Ca2LiGe3Al4 (P-4m2)

This crystal was derived from Ca2CuGa3Al4 (P-4m2) by replacing Cu by Li, then replacing Ga by Ge.

r2SCAN: meta-GGA DFT (our DFT code), gave the structure
MACE-MPA-0: machine-learned potential, relaxed for itself

Computing times, on virtual CPUs of a shared AMD EPYC server
Method | k-points | One run
r2SCAN (our DFT code) | 8×8×3 | 55 s on 1 CPU
r2SCAN (VASP) | 8×8×3 | not given
mBEEF (VASP) | 8×8×3 | not given
r2SCAN+rVV10 (our DFT code) | 8×8×3 | 39 s on 1 CPU
HSE06 (our DFT code) | 8×8×3 | 81 s on 4 CPUs
HSE12s (our DFT code) | 8×8×3 | 98 s on 4 CPUs
MACE-MPA-0 | n/a | under 1 s on 1 CPU
One run is the wall time to compute the 10-atom cell from scratch, at fixed geometry with those k-points, plus any analysis of its bands, orbitals and charges, which differs between methods.

The density of states is a broadened average over interpolated bands, and can be 20% or more from the value at the Fermi level itself.

The crystal is tetragonal (P-4m2). Its primitive cell in extended XYZ format, in Å:
10
Lattice="4.1567 0 0 0 4.1567 0 0 0 11.5417" pbc="T T T"
Al 2.078 2.078 5.771
Al 0 0 5.771
Al 0 2.078 9.975
Al 2.078 0 1.567
Ca 0 2.078 2.934
Ca 2.078 0 8.608
Li 0 0 0
Ge 2.078 2.078 0
Ge 0 2.078 7.373
Ge 2.078 0 4.168

Property | r2SCAN | MACE-MPA-0
Formation energy (eV/atom) | −0.285 | −0.266
Volume per atom (Å³) | 19.94 | 20.17
Bulk modulus (GPa) | n/a | 48
Density of states at E_F (states/eV per atom) | 0.34 | n/a

It has no band gap in r2SCAN. It has none in HSE06 or HSE12s either.

At 0 K, MACE-MPA-0 finds no imaginary vibration in a supercell of 40 atoms.